Relaxed structures: AlSb

The crystal structure of AlSb was changed from P1 to zinc blende, Cm or Pa-3. The composition was held, and the atoms and the lattice relaxed within each structure's symmetry.

AlSb (Cm), started as P1, relaxed in PBEsol (VASP):
{"group": "Cm", "cell": {"a": 20.517, "b": 3.9, "c": 5.817, "beta": 98.26}, "sites": [["Al", "2a", 0.0977, 0, 0.1941], ["Al", "2a", 0.1956, 0.5, 0.7504], ["Al", "2a", 0.4033, 0.5, 0.8424], ["Al", "2a", 0.4166, 0.5, 0.3674], ["Al", "2a", 0.4893, 0, 0.6473], ["Sb", "2a", 0.093, 0, 0.6906], ["Sb", "2a", 0.1966, 0.5, 0.2513], ["Sb", "2a", 0.2989, 0, 0.8039], ["Sb", "2a", 0.3168, 0, 0.313], ["Sb", "2a", 0.4922, 0, 0.1395]]}

AlSb (Cm), started as P1, relaxed in LDA (CP2K):
{"group": "Cm", "cell": {"a": 20.358, "b": 3.885, "c": 5.78, "beta": 98.43}, "sites": [["Al", "2a", 0.0092, 0.5, 0.3526], ["Al", "2a", 0.084, 0, 0.6302], ["Al", "2a", 0.0969, 0, 0.1576], ["Al", "2a", 0.3039, 0, 0.2508], ["Al", "2a", 0.4026, 0.5, 0.8057], ["Sb", "2a", 0.0083, 0.5, 0.8613], ["Sb", "2a", 0.1827, 0.5, 0.6856], ["Sb", "2a", 0.2012, 0.5, 0.1958], ["Sb", "2a", 0.3049, 0, 0.7511], ["Sb", "2a", 0.4064, 0.5, 0.3095]]}

AlSb (Cm), started as Cm, relaxed in LDA (CP2K):
{"group": "Cm", "cell": {"a": 20.353, "b": 3.89, "c": 5.768, "beta": 97.53}, "sites": [["Al", "2a", 0.0085, 0.5, 0.3511], ["Al", "2a", 0.0843, 0, 0.6343], ["Al", "2a", 0.097, 0, 0.163], ["Al", "2a", 0.3037, 0, 0.2493], ["Al", "2a", 0.403, 0.5, 0.8002], ["Sb", "2a", 0.0076, 0.5, 0.8576], ["Sb", "2a", 0.1852, 0.5, 0.6923], ["Sb", "2a", 0.1993, 0.5, 0.1976], ["Sb", "2a", 0.3051, 0, 0.7504], ["Sb", "2a", 0.4064, 0.5, 0.3042]]}
